Relaxed structures: ZrHg

In ZrHg, one Zr atom in 16 was replaced by Ti, Hf or Ta. All runs used one cell of 32 atoms, in which the atoms and the lattice relaxed.

ZrHg (P4/mmm), relaxed in r2SCAN+rVV10:
{"group": "P4/mmm", "cell": {"a": 3.138, "c": 4.242}, "sites": [["Hg", "1d", 0.5, 0.5, 0.5], ["Zr", "1a", 0, 0, 0]]}

ZrHg (P4/mmm), relaxed in HSE06:
{"group": "P4/mmm", "cell": {"a": 3.156, "c": 4.251}, "sites": [["Hg", "1d", 0.5, 0.5, 0.5], ["Zr", "1a", 0, 0, 0]]}

Ti substituting for Zr in ZrHg (P4/mmm), 1 in 16, spin-polarized, relaxed in r2SCAN:
{"group": "I4/mmm", "cell": {"a": 8.896, "c": 17.039}, "sites": [["Hg", "16n", 0, 0.2473, 0.1245], ["Hg", "16n", 0, 0.2506, 0.3755], ["Ti", "2a", 0, 0, 0], ["Zr", "2b", 0, 0, 0.5], ["Zr", "4c", 0, 0.5, 0], ["Zr", "4d", 0, 0.5, 0.25], ["Zr", "4e", 0, 0, 0.2511], ["Zr", "8f", 0.25, 0.25, 0.25], ["Zr", "8h", 0.246, 0.246, 0]]}

Ti substituting for Zr in ZrHg (P4/mmm), 1 in 16, spin-polarized, relaxed in PBEsol:
{"group": "I4/mmm", "cell": {"a": 8.793, "c": 16.851}, "sites": [["Hg", "16n", 0, 0.2469, 0.1242], ["Hg", "16n", 0, 0.2503, 0.3756], ["Ti", "2a", 0, 0, 0], ["Zr", "2b", 0, 0, 0.5], ["Zr", "4c", 0, 0.5, 0], ["Zr", "4d", 0, 0.5, 0.25], ["Zr", "4e", 0, 0, 0.2508], ["Zr", "8f", 0.25, 0.25, 0.25], ["Zr", "8h", 0.2466, 0.2466, 0]]}

Ti substituting for Zr in ZrHg (P4/mmm), 1 in 16, spin-polarized, relaxed in HSE06:
{"group": "I4/mmm", "cell": {"a": 8.885, "c": 17.08}, "sites": [["Hg", "16n", 0, 0.2482, 0.1244], ["Hg", "16n", 0, 0.2507, 0.3754], ["Ti", "2a", 0, 0, 0], ["Zr", "2b", 0, 0, 0.5], ["Zr", "4c", 0, 0.5, 0], ["Zr", "4d", 0, 0.5, 0.25], ["Zr", "4e", 0, 0, 0.2506], ["Zr", "8f", 0.25, 0.25, 0.25], ["Zr", "8h", 0.2466, 0.2466, 0]]}

Hf substituting for Zr in ZrHg (P4/mmm), 1 in 16, relaxed in r2SCAN:
{"group": "I4/mmm", "cell": {"a": 8.916, "c": 17.026}, "sites": [["Hf", "2a", 0, 0, 0], ["Hg", "16n", 0, 0.2489, 0.1249], ["Hg", "16n", 0, 0.2504, 0.3752], ["Zr", "2b", 0, 0, 0.5], ["Zr", "4c", 0, 0.5, 0], ["Zr", "4d", 0, 0.5, 0.25], ["Zr", "4e", 0, 0, 0.2507], ["Zr", "8f", 0.25, 0.25, 0.25], ["Zr", "8h", 0.2494, 0.2494, 0]]}

Hf substituting for Zr in ZrHg (P4/mmm), 1 in 16, relaxed in PBEsol:
{"group": "I4/mmm", "cell": {"a": 8.815, "c": 16.863}, "sites": [["Hf", "2a", 0, 0, 0], ["Hg", "16n", 0, 0.2492, 0.1249], ["Hg", "16n", 0, 0.2503, 0.3751], ["Zr", "2b", 0, 0, 0.5], ["Zr", "4c", 0, 0.5, 0], ["Zr", "4d", 0, 0.5, 0.25], ["Zr", "4e", 0, 0, 0.2506], ["Zr", "8f", 0.25, 0.25, 0.25], ["Zr", "8h", 0.2496, 0.2496, 0]]}

Hf substituting for Zr in ZrHg (P4/mmm), 1 in 16, relaxed in r2SCAN+rVV10:
{"group": "I4/mmm", "cell": {"a": 8.868, "c": 16.965}, "sites": [["Hf", "2a", 0, 0, 0], ["Hg", "16n", 0, 0.2489, 0.1248], ["Hg", "16n", 0, 0.2504, 0.3752], ["Zr", "2b", 0, 0, 0.5], ["Zr", "4c", 0, 0.5, 0], ["Zr", "4d", 0, 0.5, 0.25], ["Zr", "4e", 0, 0, 0.2507], ["Zr", "8f", 0.25, 0.25, 0.25], ["Zr", "8h", 0.2494, 0.2494, 0]]}

Hf substituting for Zr in ZrHg (P4/mmm), 1 in 16, relaxed in HSE06:
{"group": "I4/mmm", "cell": {"a": 8.92, "c": 17.009}, "sites": [["Hf", "2a", 0, 0, 0], ["Hg", "16n", 0, 0.2491, 0.125], ["Hg", "16n", 0, 0.2503, 0.3752], ["Zr", "2b", 0, 0, 0.5], ["Zr", "4c", 0, 0.5, 0], ["Zr", "4d", 0, 0.5, 0.25], ["Zr", "4e", 0, 0, 0.2506], ["Zr", "8f", 0.25, 0.25, 0.25], ["Zr", "8h", 0.2496, 0.2496, 0]]}

Ta substituting for Zr in ZrHg (P4/mmm), 1 in 16, relaxed in r2SCAN:
{"group": "I4/mmm", "cell": {"a": 8.871, "c": 17.085}, "sites": [["Hg", "16n", 0, 0.2477, 0.1254], ["Hg", "16n", 0, 0.2496, 0.3761], ["Ta", "2a", 0, 0, 0], ["Zr", "2b", 0, 0, 0.5], ["Zr", "4c", 0, 0.5, 0], ["Zr", "4d", 0, 0.5, 0.25], ["Zr", "4e", 0, 0, 0.2501], ["Zr", "8f", 0.25, 0.25, 0.25], ["Zr", "8h", 0.2423, 0.2423, 0]]}

Ta substituting for Zr in ZrHg (P4/mmm), 1 in 16, relaxed in PBEsol:
{"group": "I4/mmm", "cell": {"a": 8.78, "c": 16.894}, "sites": [["Hg", "16n", 0, 0.2476, 0.1252], ["Hg", "16n", 0, 0.2498, 0.3761], ["Ta", "2a", 0, 0, 0], ["Zr", "2b", 0, 0, 0.5], ["Zr", "4c", 0, 0.5, 0], ["Zr", "4d", 0, 0.5, 0.25], ["Zr", "4e", 0, 0, 0.2507], ["Zr", "8f", 0.25, 0.25, 0.25], ["Zr", "8h", 0.2433, 0.2433, 0]]}

Ta substituting for Zr in ZrHg (P4/mmm), 1 in 16, relaxed in r2SCAN+rVV10:
{"group": "I4/mmm", "cell": {"a": 8.826, "c": 17.016}, "sites": [["Hg", "16n", 0, 0.2477, 0.1253], ["Hg", "16n", 0, 0.2496, 0.3761], ["Ta", "2a", 0, 0, 0], ["Zr", "2b", 0, 0, 0.5], ["Zr", "4c", 0, 0.5, 0], ["Zr", "4d", 0, 0.5, 0.25], ["Zr", "4e", 0, 0, 0.2502], ["Zr", "8f", 0.25, 0.25, 0.25], ["Zr", "8h", 0.2427, 0.2427, 0]]}

Ta substituting for Zr in ZrHg (P4/mmm), 1 in 16, relaxed in HSE06:
{"group": "I4/mmm", "cell": {"a": 8.87, "c": 17.077}, "sites": [["Hg", "16n", 0, 0.2482, 0.1254], ["Hg", "16n", 0, 0.2492, 0.3759], ["Ta", "2a", 0, 0, 0], ["Zr", "2b", 0, 0, 0.5], ["Zr", "4c", 0, 0.5, 0], ["Zr", "4d", 0, 0.5, 0.25], ["Zr", "4e", 0, 0, 0.2492], ["Zr", "8f", 0.25, 0.25, 0.25], ["Zr", "8h", 0.2421, 0.2421, 0]]}
